Relaxed structures: PdCo2Ta4Se12

Sheets with different numbers of layers were taken from layered PdCo2Ta4Se12, stacked as in the bulk. Each sheet stands free in vacuum, and its atoms and in-plane lattice relaxed.

PdCo2Ta4Se12 (C2/m), relaxed in r2SCAN+D3(BJ):
{"group": "C2/m", "cell": {"a": 13.073, "b": 3.4, "c": 19.166, "beta": 108.62}, "sites": [["Co", "4i", 0.2305, 0, 0.2831], ["Pd", "2a", 0, 0, 0], ["Se", "4i", 0.0332, 0, 0.8817], ["Se", "4i", 0.1, 0.5, 0.2819], ["Se", "4i", 0.1207, 0.5, 0.6082], ["Se", "4i", 0.1293, 0, 0.4522], ["Se", "4i", 0.1845, 0, 0.7645], ["Se", "4i", 0.1922, 0, 0.0734], ["Ta", "4i", 0.1248, 0.5, 0.1512], ["Ta", "4i", 0.2443, 0.5, 0.4065]]}

PdCo2Ta4Se12 (C2/m), relaxed in rVV10:
{"group": "C2/m", "cell": {"a": 13.137, "b": 3.452, "c": 19.384, "beta": 107.87}, "sites": [["Co", "4i", 0.2299, 0, 0.283], ["Pd", "2a", 0, 0, 0], ["Se", "4i", 0.0349, 0, 0.8808], ["Se", "4i", 0.0971, 0.5, 0.2821], ["Se", "4i", 0.118, 0.5, 0.609], ["Se", "4i", 0.1291, 0, 0.4531], ["Se", "4i", 0.1836, 0, 0.7655], ["Se", "4i", 0.194, 0, 0.0729], ["Ta", "4i", 0.1245, 0.5, 0.1511], ["Ta", "4i", 0.2448, 0.5, 0.4054]]}

A sheet of PdCo2Ta4Se12 (C2/m), 1 layer, relaxed in r2SCAN+D3(BJ):
19
Lattice="18.1852 -0.0092 0 -0.3169 3.3894 0 0 0 18.2273" pbc="T T F"
Se 4.13 2.096 6.465
Se 7.15 0.669 6.665
Se 1.34 0.125 7.059
Co 5.136 0.48 7.88
Se 9.782 2.624 7.855
Se 15.731 3.18 7.94
Ta 2.577 1.95 8.422
Ta 7.206 2.383 8.535
Se 12.953 1.211 8.652
Pd 0 0 9.114
Se 4.915 2.169 9.576
Ta 10.663 0.997 9.692
Ta 15.292 1.43 9.805
Se 2.137 0.2 10.288
Co 12.733 2.9 10.347
Se 8.086 0.756 10.373
Se 16.529 3.255 11.168
Se 10.718 2.712 11.563
Se 13.738 1.284 11.762

A sheet of PdCo2Ta4Se12 (C2/m), 1 layer, relaxed in rVV10:
19
Lattice="18.4331 -0.0089 0 -0.3211 3.4348 0 0 0 18.2273" pbc="T T F"
Se 4.195 2.125 6.44
Se 7.259 0.679 6.617
Se 1.368 0.128 7.024
Se 9.915 2.659 7.837
Co 5.215 0.488 7.886
Se 15.942 3.223 7.906
Ta 2.613 1.977 8.423
Ta 7.293 2.414 8.521
Se 13.133 1.228 8.608
Pd 0 0 9.114
Se 4.979 2.198 9.62
Ta 10.819 1.012 9.706
Ta 15.499 1.449 9.804
Se 2.17 0.203 10.321
Co 12.897 2.938 10.342
Se 8.197 0.766 10.39
Se 16.744 3.298 11.204
Se 10.853 2.747 11.611
Se 13.916 1.301 11.787

A sheet of PdCo2Ta4Se12 (C2/m), 2 layers, relaxed in r2SCAN+D3(BJ):
38
Lattice="18.1972 -0.0072 0 -0.3167 3.3876 0 0 0 24.7918" pbc="T T F"
Se 4.02 2.084 6.486
Se 7.038 0.658 6.621
Se 1.252 0.117 7.114
Se 9.705 2.616 7.79
Co 5.05 0.472 7.886
Se 15.676 3.174 7.974
Ta 2.5 1.942 8.468
Ta 7.123 2.375 8.489
Se 12.902 1.206 8.63
Pd 17.798 3.373 9.169
Ta 10.593 0.99 9.63
Se 4.858 2.163 9.586
Ta 15.218 1.423 9.833
Se 2.059 0.193 10.33
Se 8.024 0.75 10.305
Co 12.652 2.892 10.323
Se 16.438 3.246 11.216
Se 10.622 2.702 11.497
Se 13.621 1.274 11.755
Se 4.201 0.393 13.036
Se 6.883 2.352 13.295
Se 1.067 1.808 13.576
Se 9.797 0.916 14.487
Se 15.763 1.474 14.462
Co 4.853 2.162 14.469
Ta 2.603 0.243 14.958
Ta 7.229 0.676 15.162
Se 12.648 2.891 15.206
Pd 17.905 1.674 15.623
Se 4.92 0.46 16.162
Ta 10.382 2.679 16.302
Ta 15.005 3.112 16.324
Se 1.829 1.88 16.817
Co 12.772 1.194 16.906
Se 7.8 2.438 17.001
Se 16.569 1.549 17.678
Se 10.784 1.008 18.171
Se 13.485 2.969 18.306

A sheet of PdCo2Ta4Se12 (C2/m), 2 layers, relaxed in rVV10:
38
Lattice="18.4683 -0.0062 0 -0.3213 3.4359 0 0 0 24.7918" pbc="T T F"
Se 4.134 2.12 6.449
Se 7.196 0.673 6.566
Se 1.328 0.124 7.068
Se 9.89 2.658 7.763
Co 5.177 0.484 7.881
Se 15.95 3.224 7.925
Ta 2.585 1.975 8.457
Ta 7.26 2.412 8.468
Se 13.139 1.228 8.571
Pd 18.104 3.426 9.155
Ta 10.808 1.011 9.634
Se 4.97 2.198 9.621
Ta 15.484 1.448 9.816
Se 8.19 0.766 10.315
Co 12.873 2.937 10.301
Se 2.133 0.199 10.352
Se 16.713 3.296 11.237
Se 10.814 2.744 11.535
Se 13.858 1.296 11.766
Se 4.229 0.395 13.025
Se 6.952 2.383 13.257
Se 1.053 1.831 13.555
Se 15.954 1.492 14.44
Se 9.897 0.925 14.477
Co 4.893 2.191 14.49
Ta 2.603 0.243 14.976
Ta 7.279 0.681 15.158
Se 12.796 2.929 15.171
Pd 18.13 1.695 15.637
Se 4.948 0.463 16.221
Ta 10.506 2.715 16.324
Ta 15.181 3.152 16.334
Co 12.911 1.207 16.911
Se 1.816 1.903 16.867
Se 7.877 2.469 17.029
Se 16.76 1.567 17.724
Se 10.891 1.018 18.226
Se 13.632 3.008 18.343
